Relaxed structures: Y3Sc2AlN6

Biaxial strain was applied to Y3Sc2AlN6 in the (100) plane. Positive strain is tensile. Indices refer to the conventional cell of the ordered crystal (Cm). The atoms and the rest of the lattice relaxed, so that the only stress is the imposed one.

Y3Sc2AlN6 (Cm), -0.8% biaxial strain in the (100) plane, relaxed in r2SCAN (VASP):
{"group": "Cm", "cell": {"a": 14.737, "b": 3.233, "c": 6.48, "beta": 102.18}, "sites": [["Al", "2a", 0.1843, 0.5, 0.3389], ["N", "2a", 0.001, 0.5, 0.7598], ["N", "2a", 0.1651, 0, 0.1143], ["N", "2a", 0.1679, 0, 0.5582], ["N", "2a", 0.3235, 0.5, 0.3985], ["N", "2a", 0.3313, 0.5, 0.9248], ["N", "2a", 0.4858, 0, 0.2296], ["Sc", "2a", 0.3347, 0, 0.1667], ["Sc", "2a", 0.4992, 0.5, 0.0065], ["Y", "2a", 0.0059, 0, 0.4894], ["Y", "2a", 0.1673, 0.5, 0.8482], ["Y", "2a", 0.3342, 0, 0.6652]]}

Y3Sc2AlN6 (Cm), -0.8% biaxial strain in the (100) plane, relaxed in PBEsol (VASP):
{"group": "Cm", "cell": {"a": 14.598, "b": 3.215, "c": 6.435, "beta": 102.29}, "sites": [["Al", "2a", 0.1822, 0.5, 0.3381], ["N", "2a", 0.0008, 0.5, 0.7603], ["N", "2a", 0.1648, 0, 0.1129], ["N", "2a", 0.1676, 0, 0.5594], ["N", "2a", 0.3246, 0.5, 0.3985], ["N", "2a", 0.3319, 0.5, 0.9251], ["N", "2a", 0.4868, 0, 0.23], ["Sc", "2a", 0.3351, 0, 0.1669], ["Sc", "2a", 0.4994, 0.5, 0.0059], ["Y", "2a", 0.0052, 0, 0.4901], ["Y", "2a", 0.1676, 0.5, 0.8481], ["Y", "2a", 0.3342, 0, 0.6649]]}

Y3Sc2AlN6 (Cm), +0.8% biaxial strain in the (100) plane, relaxed in r2SCAN (VASP):
{"group": "Cm", "cell": {"a": 14.568, "b": 3.285, "c": 6.585, "beta": 102.61}, "sites": [["Al", "2a", 0.3174, 0, 0.663], ["N", "2a", 0.0115, 0.5, 0.7685], ["N", "2a", 0.167, 0, 0.0742], ["N", "2a", 0.1761, 0, 0.601], ["N", "2a", 0.3324, 0.5, 0.4411], ["N", "2a", 0.3341, 0.5, 0.8879], ["N", "2a", 0.499, 0, 0.2406], ["Sc", "2a", 0.0013, 0, 0.9925], ["Sc", "2a", 0.1659, 0.5, 0.833], ["Y", "2a", 0.1666, 0.5, 0.335], ["Y", "2a", 0.3334, 0, 0.1519], ["Y", "2a", 0.4954, 0.5, 0.5111]]}

Y3Sc2AlN6 (Cm), +0.8% biaxial strain in the (100) plane, relaxed in PBEsol (VASP):
{"group": "Cm", "cell": {"a": 14.437, "b": 3.267, "c": 6.539, "beta": 102.71}, "sites": [["Al", "2a", 0.1802, 0.5, 0.336], ["N", "2a", 0.0008, 0.5, 0.7599], ["N", "2a", 0.1657, 0, 0.1106], ["N", "2a", 0.1673, 0, 0.5604], ["N", "2a", 0.325, 0.5, 0.399], ["N", "2a", 0.3337, 0.5, 0.9263], ["N", "2a", 0.4899, 0, 0.2321], ["Sc", "2a", 0.3346, 0, 0.167], ["Sc", "2a", 0.4989, 0.5, 0.0066], ["Y", "2a", 0.0038, 0, 0.4896], ["Y", "2a", 0.1669, 0.5, 0.848], ["Y", "2a", 0.3333, 0, 0.6644]]}

Y3Sc2AlN6 (Cm), +1.6% biaxial strain in the (100) plane, relaxed in r2SCAN (VASP):
{"group": "Cm", "cell": {"a": 14.486, "b": 3.311, "c": 6.637, "beta": 102.83}, "sites": [["Al", "2a", 0.1816, 0.5, 0.3358], ["N", "2a", 0.001, 0.5, 0.7591], ["N", "2a", 0.1662, 0, 0.1108], ["N", "2a", 0.1674, 0, 0.5596], ["N", "2a", 0.3239, 0.5, 0.399], ["N", "2a", 0.3337, 0.5, 0.9264], ["N", "2a", 0.4902, 0, 0.2325], ["Sc", "2a", 0.3339, 0, 0.1671], ["Sc", "2a", 0.4987, 0.5, 0.0081], ["Y", "2a", 0.0041, 0, 0.4887], ["Y", "2a", 0.1663, 0.5, 0.8479], ["Y", "2a", 0.3331, 0, 0.6649]]}

Y3Sc2AlN6 (Cm), +1.6% biaxial strain in the (100) plane, relaxed in PBEsol (VASP):
{"group": "Cm", "cell": {"a": 14.36, "b": 3.292, "c": 6.591, "beta": 102.93}, "sites": [["Al", "2a", 0.179, 0.5, 0.3347], ["N", "2a", 0.0007, 0.5, 0.7596], ["N", "2a", 0.166, 0, 0.1092], ["N", "2a", 0.1671, 0, 0.5612], ["N", "2a", 0.3248, 0.5, 0.3991], ["N", "2a", 0.3344, 0.5, 0.9269], ["N", "2a", 0.4916, 0, 0.2333], ["Sc", "2a", 0.3345, 0, 0.1671], ["Sc", "2a", 0.4989, 0.5, 0.0071], ["Y", "2a", 0.0033, 0, 0.4896], ["Y", "2a", 0.1667, 0.5, 0.8479], ["Y", "2a", 0.333, 0, 0.6642]]}

Y3Sc2AlN6 (Cm), +1.6% biaxial strain in the (100) plane, other dimensions held, relaxed in r2SCAN (VASP):
{"group": "Cm", "cell": {"a": 14.662, "b": 3.311, "c": 6.637, "beta": 102.58}, "sites": [["Al", "2a", 0.1841, 0.5, 0.3377], ["N", "2a", 0.001, 0.5, 0.759], ["N", "2a", 0.1662, 0, 0.1117], ["N", "2a", 0.1678, 0, 0.559], ["N", "2a", 0.3239, 0.5, 0.3992], ["N", "2a", 0.3328, 0.5, 0.9253], ["N", "2a", 0.4874, 0, 0.2309], ["Sc", "2a", 0.3343, 0, 0.167], ["Sc", "2a", 0.4979, 0.5, 0.0073], ["Y", "2a", 0.0049, 0, 0.4885], ["Y", "2a", 0.1664, 0.5, 0.8493], ["Y", "2a", 0.3333, 0, 0.6651]]}

Y3Sc2AlN6 (Cm), +1.6% biaxial strain in the (100) plane, other dimensions held, relaxed in PBEsol (VASP):
{"group": "Cm", "cell": {"a": 14.527, "b": 3.292, "c": 6.591, "beta": 102.69}, "sites": [["Al", "2a", 0.1816, 0.5, 0.3367], ["N", "2a", 0.0008, 0.5, 0.7594], ["N", "2a", 0.1659, 0, 0.1102], ["N", "2a", 0.1674, 0, 0.5606], ["N", "2a", 0.3249, 0.5, 0.3993], ["N", "2a", 0.3335, 0.5, 0.9258], ["N", "2a", 0.4888, 0, 0.2315], ["Sc", "2a", 0.3347, 0, 0.1671], ["Sc", "2a", 0.4982, 0.5, 0.0065], ["Y", "2a", 0.0041, 0, 0.4893], ["Y", "2a", 0.1667, 0.5, 0.849], ["Y", "2a", 0.3332, 0, 0.6647]]}
